Relaxed structures: TiNbO4

Shear strain was applied to TiNbO4 between [001] and [010]. The strain is the decrease of the right angle between them, in hundredths of a radian. Indices refer to the conventional cell of the ordered crystal (Cmmm). On the tetragonal axes of the simpler crystal in which Ti and Nb aren't told apart, [001] is of the type <001> and [010] is of the type <110>. Only the atoms relaxed in the strained cells.

TiNbO4 (Cmmm), +1.12% shear strain between [001] and [010], relaxed in PBEsol (VASP):
{"group": "C2/m", "cell": {"a": 6.755, "b": 6.621, "c": 2.956, "beta": 90.64}, "sites": [["Nb", "2a", 0, 0, 0], ["O", "4g", 0, 0.3032, 0], ["O", "4i", 0.2057, 0, 0.504], ["Ti", "2d", 0, 0.5, 0.5]]}

TiNbO4 (Cmmm), +2.25% shear strain between [001] and [010], relaxed in PBEsol (VASP):
{"group": "C2/m", "cell": {"a": 6.756, "b": 6.621, "c": 2.956, "beta": 91.29}, "sites": [["Nb", "2a", 0, 0, 0], ["O", "4g", 0, 0.3032, 0], ["O", "4i", 0.2057, 0, 0.5081], ["Ti", "2d", 0, 0.5, 0.5]]}

TiNbO4 (Cmmm), +3.38% shear strain between [001] and [010], relaxed in PBEsol (VASP):
{"group": "C2/m", "cell": {"a": 6.756, "b": 6.621, "c": 2.956, "beta": 91.94}, "sites": [["Nb", "2a", 0, 0, 0], ["O", "4g", 0, 0.3031, 0], ["O", "4i", 0.2057, 0, 0.5121], ["Ti", "2d", 0, 0.5, 0.5]]}
